Trigonal PbHf5C3Ge3 from first principles

PbHf5C3Ge3 was derived from SnSi5C3Ge3 (P3m1; itself made from SiGe by substitution) by replacing Sn by Pb, then replacing Si by Hf.

VASP relaxed the cell in r2SCAN, with PBE PAW potentials (C, Ge_d, Hf_pv, Pb_d), a 520 eV cutoff, Gaussian smearing of 0.1 eV. That geometry also served for LDA (VASP). A copy was also relaxed with PBEsol (GPAW) and the machine-learned potential PET-MAD-S 1.6.

Computing times, on virtual CPUs of a shared Intel Xeon server
Method | k-points | One run
r2SCAN (VASP) | 10×10×2 | not given
r2SCAN (GPAW) | 10×10×2 | 15 min on 8 CPUs
PBEsol (GPAW) | 10×10×2 | 2.3 min on 8 CPUs
LDA (VASP) | 10×10×2 | not given
PET-MAD-S 1.6 | n/a | under 1 s on 1 CPU
One run is the wall time to compute the 12-atom cell from scratch, at fixed geometry with those k-points, plus any analysis of its bands, orbitals and charges, which differs between methods.

A machine-learned potential finds that this structure, once disturbed, distorts and gains at least 284 meV per atom. The formation energy's elemental references include diamond-cubic C. The density of states is a broadened average over interpolated bands, and can be 20% or more from the value at the Fermi level itself.

Trigonal, P3m1 (No. 156), with a = 3.440 Å, c = 23.596 Å
C 1a (0, 0, 0.9900), 1a (0, 0, 0.3191), 1b (1/3, 2/3, 0.8675)
Hf 1b (1/3, 2/3, 0.2872), 1a (0, 0, 0.0780), 1a (0, 0, 0.4071), 1b (1/3, 2/3, 0.9593), 1a (0, 0, 0.8361)
Ge 1b (1/3, 2/3, 0.1707), 1b (1/3, 2/3, 0.4935), 1a (0, 0, 0.7194)
Pb 1b (1/3, 2/3, 0.6221)

At 0 K, PET-MAD-S 1.6 finds a vibration that is very soft or unstable.

Property | r2SCAN | PBEsol | PET-MAD-S 1.6 | LDA
Formation energy (eV/atom) | −0.116 | −0.020 | −0.098 | n/a
Volume per atom (Å³) | 20.16 | 19.74 | 20.36 | n/a
Density of states within 0.4 eV of E_F (states/eV per atom) | 0.50 | 0.52 | n/a | 0.54

It has no band gap in r2SCAN.